Relaxed structures: PdNi2

One point defect at a time was put into PdNi2: Ni vacancy; Pd-on-Ni antisite; Pd vacancy. The perfect cell has 27 atoms. Its lattice was held, and the atoms relaxed.

A neutral Ni vacancy in PdNi2 (P-3m1), 27-atom cell, spin-polarized, relaxed in PBE (VASP):
{"group": "R3m", "cell": {"a": 7.921, "c": 18.774}, "sites": [["Ni", "3a", 0, 0, 0.0037], ["Ni", "3a", 0, 0, 0.3386], ["Ni", "9b", 0.2174, 0.1087, 0.7709], ["Ni", "9b", 0.2215, 0.1107, 0.4409], ["Ni", "9b", 0.2215, 0.443, 0.7727], ["Ni", "18c", 0.0022, 0.3338, 0.0046], ["Pd", "9b", 0.1105, 0.5552, 0.8893], ["Pd", "9b", 0.1105, 0.2211, 0.5582], ["Pd", "9b", 0.111, 0.2221, 0.8876]]}

A neutral Pd-on-Ni antisite in PdNi2 (P-3m1), 27-atom cell, spin-polarized, relaxed in PBE (VASP):
{"group": "R3m", "cell": {"a": 7.921, "c": 18.774}, "sites": [["Ni", "3a", 0, 0, 0.0041], ["Ni", "3a", 0, 0, 0.3379], ["Ni", "9b", 0.2167, 0.4333, 0.4417], ["Ni", "9b", 0.2217, 0.1109, 0.1063], ["Ni", "9b", 0.2221, 0.4442, 0.1068], ["Ni", "18c", 0.0001, 0.3383, 0.671], ["Pd", "3a", 0, 0, 0.6728], ["Pd", "9b", 0.11, 0.555, 0.2211], ["Pd", "9b", 0.111, 0.222, 0.2222], ["Pd", "9b", 0.1111, 0.2221, 0.8883]]}
